Relaxed structures: Bi2Si3O9

In Bi2Si3O9, one Bi atom in 4 was replaced by Na or Se. All runs used one cell of 28 atoms, in which the atoms and the lattice relaxed.

Na substituting for Bi in Bi2Si3O9 (P63/m), 1 in 4, relaxed in r2SCAN:
{"group": "P3", "cell": {"a": 6.701, "c": 9.86}, "sites": [["Bi", "1b", "1/3", "2/3", 0.4932], ["Bi", "1c", "2/3", "1/3", 0.513], ["Bi", "1c", "2/3", "1/3", 0.9884], ["Na", "1b", "1/3", "2/3", 0.0186], ["O", "3d", 0.0423, 0.6346, 0.6164], ["O", "3d", 0.0491, 0.8009, 0.2451], ["O", "3d", 0.228, 0.0064, 0.7553], ["O", "3d", 0.4125, 0.3867, 0.8866], ["O", "3d", 0.414, 0.0625, 0.3831], ["O", "3d", 0.4197, 0.0695, 0.1092], ["Si", "3d", 0.0078, 0.7468, 0.7541], ["Si", "3d", 0.2798, 0.056, 0.2458]]}

Na substituting for Bi in Bi2Si3O9 (P63/m), 1 in 4, relaxed in PBEsol:
{"group": "P3", "cell": {"a": 6.687, "c": 9.953}, "sites": [["Bi", "1b", "1/3", "2/3", 0.4951], ["Bi", "1c", "2/3", "1/3", 0.5101], ["Bi", "1c", "2/3", "1/3", 0.9904], ["Na", "1b", "1/3", "2/3", 0.0157], ["O", "3d", 0.0331, 0.6276, 0.6168], ["O", "3d", 0.0447, 0.796, 0.2454], ["O", "3d", 0.2285, 0.0023, 0.7548], ["O", "3d", 0.4125, 0.0522, 0.3826], ["O", "3d", 0.4125, 0.3858, 0.8872], ["O", "3d", 0.4194, 0.0631, 0.1096], ["Si", "3d", 0.003, 0.7435, 0.7542], ["Si", "3d", 0.2791, 0.0508, 0.2457]]}

Na substituting for Bi in Bi2Si3O9 (P63/m), 1 in 4, relaxed in r2SCAN+D4:
{"group": "P3", "cell": {"a": 6.679, "c": 9.802}, "sites": [["Bi", "1b", "1/3", "2/3", 0.4887], ["Bi", "1c", "2/3", "1/3", 0.5167], ["Bi", "1c", "2/3", "1/3", 0.9874], ["Na", "1b", "1/3", "2/3", 0.0197], ["O", "3d", 0.0448, 0.6362, 0.6149], ["O", "3d", 0.0501, 0.8006, 0.2461], ["O", "3d", 0.2299, 0.0087, 0.7547], ["O", "3d", 0.4117, 0.3887, 0.8866], ["O", "3d", 0.4151, 0.0637, 0.3845], ["O", "3d", 0.4196, 0.0695, 0.1091], ["Si", "3d", 0.0105, 0.7478, 0.7534], ["Si", "3d", 0.2806, 0.0571, 0.2466]]}

Se substituting for Bi in Bi2Si3O9 (P63/m), 1 in 4, spin-polarized, relaxed in r2SCAN (doubtful):
{"group": "P3", "cell": {"a": 6.833, "c": 9.593}, "sites": [["Bi", "1b", "1/3", "2/3", 0.4648], ["Bi", "1c", "2/3", "1/3", 0.5249], ["Bi", "1c", "2/3", "1/3", 0.9886], ["O", "3d", 0.0566, 0.8101, 0.2617], ["O", "3d", 0.0885, 0.6811, 0.6027], ["O", "3d", 0.1018, 0.6594, 0.8806], ["O", "3d", 0.2488, 0.0665, 0.7578], ["O", "3d", 0.4091, 0.0847, 0.1126], ["O", "3d", 0.4212, 0.077, 0.3934], ["Se", "1b", "1/3", "2/3", 0.9902], ["Si", "3d", 0.0769, 0.7941, 0.7461], ["Si", "3d", 0.2784, 0.0648, 0.2555]]}

Se substituting for Bi in Bi2Si3O9 (P63/m), 1 in 4, spin-polarized, relaxed in PBEsol:
{"group": "P3", "cell": {"a": 6.791, "c": 9.665}, "sites": [["Bi", "1b", "1/3", "2/3", 0.4649], ["Bi", "1c", "2/3", "1/3", 0.525], ["Bi", "1c", "2/3", "1/3", 0.9887], ["O", "3d", 0.0536, 0.8049, 0.2599], ["O", "3d", 0.0817, 0.6728, 0.6037], ["O", "3d", 0.0964, 0.6545, 0.8821], ["O", "3d", 0.2515, 0.0645, 0.758], ["O", "3d", 0.4105, 0.0751, 0.1121], ["O", "3d", 0.4205, 0.071, 0.393], ["Se", "1b", "1/3", "2/3", 0.9917], ["Si", "3d", 0.0742, 0.79, 0.7467], ["Si", "3d", 0.2793, 0.061, 0.2544]]}

Se substituting for Bi in Bi2Si3O9 (P63/m), 1 in 4, spin-polarized, relaxed in r2SCAN+D4:
{"group": "P3", "cell": {"a": 6.806, "c": 9.476}, "sites": [["Bi", "1b", "1/3", "2/3", 0.4616], ["Bi", "1c", "2/3", "1/3", 0.5279], ["Bi", "1c", "2/3", "1/3", 0.9831], ["O", "3d", 0.0572, 0.8096, 0.2604], ["O", "3d", 0.0884, 0.6806, 0.6023], ["O", "3d", 0.1013, 0.6585, 0.8834], ["O", "3d", 0.2498, 0.0669, 0.7592], ["O", "3d", 0.4097, 0.0843, 0.1098], ["O", "3d", 0.4215, 0.0771, 0.3939], ["Se", "1b", "1/3", "2/3", 0.9954], ["Si", "3d", 0.0775, 0.7938, 0.7474], ["Si", "3d", 0.2792, 0.0654, 0.2543]]}
